Monoclinic InB3P2Sb2 from first principles

InB3P2Sb2 was derived from InGa3P2Sb2 (Pm; itself made from GaP by substitution) by replacing Ga by B.

How was it computed?
PBE: plane-wave DFT (VASP), gave the structure
MACE-MPA-0: machine-learned potential, relaxed for itself

Computing times, on virtual CPUs of a shared server
Method | k-points | One run
PBE (VASP) | 5×9×5 | 3.5 min on 1 CPU
MACE-MPA-0 | n/a | under 1 s on 1 CPU
One run is the wall time to compute the 8-atom cell from scratch, at fixed geometry with those k-points, plus any analysis of its bands, orbitals and charges, which differs between methods.

An atom moved by 1.2 Å as the cell relaxed, so its bonds may not be those that it was built with. The cell's proportions changed by 64% as it relaxed. The density of states is a broadened average over interpolated bands, and can be 20% or more from the value at the Fermi level itself. The formation energy's elemental references include orthorhombic P.

Where are the atoms?
{"space_group": "Pm (No. 6)", "abc_angstrom": [5.439, 3.351, 8.403], "angles": [90, 108.7, 90], "sites": [["P", "1a", 0.2447, 0, 0.7639], ["P", "1b", 0.6868, 0.5, 0.6634], ["B", "1a", 0.596, 0, 0.7604], ["B", "1b", 0.0598, 0.5, 0.6925], ["B", "1b", 0.4817, 0.5, 0.4262], ["In", "1a", 0.8977, 0, 0.0437], ["Sb", "1b", 0.0566, 0.5, 0.4027], ["Sb", "1a", 0.4807, 0, 0.2474]]}

What is known of its stability?
At 0 K, MACE-MPA-0 finds it unstable, with imaginary vibration in a supercell of 64 atoms (down to 31i cm⁻¹). In PBE it is unstable against its elements.

What does the calculation predict?
Property | PBE | MACE-MPA-0
Formation energy (eV/atom) | 0.162 | 0.155
Volume per atom (Å³) | 18.13 | 18.38
Bulk modulus (GPa) | n/a | 59
Density of states at E_F (states/eV per atom) | 0.29 | n/a

It has no band gap in PBE.